Crystal record: Nb4NiPt3 (Fmm2)

This crystal was derived from NbPt (Pmma) by replacing 25% of the Pt by Ni in an ordered pattern.

How was it computed?
Structure relaxed by r2SCAN in the program VASP. Relaxed separately: PBEsol (VASP) and the machine-learned potential PET-OMat-S.

Computing times, on virtual CPUs of a shared AMD EPYC server
Method | k-points | One run
r2SCAN (VASP) | 9×9×9 | not given
r2SCAN (GPAW) | 9×9×9 | 8.5 min on 8 CPUs
PBEsol (VASP) | 9×9×9 | not given
PET-OMat-S | n/a | under 1 s on 1 CPU
One run is the wall time to compute the 8-atom cell from scratch, at fixed geometry with those k-points, plus any analysis of its bands, orbitals and charges, which differs between methods.

The properties listed below are for a state with no moment on Ni. The density of states is a broadened average over interpolated bands, and can be 20% or more from the value at the Fermi level itself.

Where are the atoms?
The crystal is orthorhombic (Fmm2). Its primitive cell in fractional coordinates:
a, b, c = 5.35, 5.35, 5.698 Å; α, β, γ = 104.49°, 104.49°, 117.84°
Nb 0.5358 0.2858 0.8218
Nb 0.036 0.786 0.8218
Nb 0.4665 0.7165 0.1829
Nb 0.9665 0.2165 0.1829
Ni 0.5381 0.2881 0.3263
Pt 0.038 0.788 0.326
Pt 0.9557 0.2135 0.6692
Pt 0.4635 0.7057 0.6692

What does the calculation predict?
Property | r2SCAN | PBEsol | PET-OMat-S
Formation energy (eV/atom) | −0.543 | −0.532 | −0.500
Volume per atom (Å³) | 15.77 | 15.44 | 16.12
Bulk modulus (GPa) | n/a | n/a | 206
Density of states within 0.4 eV of E_F (states/eV per atom) | 0.85 | 0.87 | n/a

It has no band gap in r2SCAN.

What is known of its stability?
At 0 K, PET-OMat-S finds no imaginary vibration in a supercell of 64 atoms. Its r2SCAN energy of mixing from NbPt and NbNi in the Pmma structure is +13 meV/atom.